Relaxed structures: TaSiC2

Shear strain was applied to TaSiC2 between [11-20] and [1-100]. The strain is the decrease of the right angle between them, in hundredths of a radian. Indices refer to the conventional cell of the ordered crystal (P3m1). Only the atoms relaxed in the strained cells.

TaSiC2 (P3m1), +0.75% shear strain between [11-20] and [1-100], relaxed in PBEsol (VASP):
4
Lattice="1.608 2.7732 0 1.5873 -2.7612 0 0 0 -5.5163" pbc="T T T"
C 1.592 -0.916 -3.602
Ta 1.605 0.928 -2.717
C 1.602 0.928 -0.556
Si 1.592 -0.916 -0.02

TaSiC2 (P3m1), +1.5% shear strain between [11-20] and [1-100], relaxed in PBEsol (VASP):
4
Lattice="1.6184 2.7792 0 1.5769 -2.7552 0 0 0 -5.5163" pbc="T T T"
C 1.585 -0.911 -3.602
Ta 1.611 0.934 -2.717
C 1.607 0.935 -0.556
Si 1.587 -0.91 -0.02

TaSiC2 (P3m1), +2.25% shear strain between [11-20] and [1-100], relaxed in PBEsol (VASP):
4
Lattice="1.6288 2.7852 0 1.5665 -2.7492 0 0 0 -5.5163" pbc="T T T"
C 1.579 -0.905 -3.602
Ta 1.618 0.94 -2.717
C 1.611 0.941 -0.556
Si 1.582 -0.904 -0.02
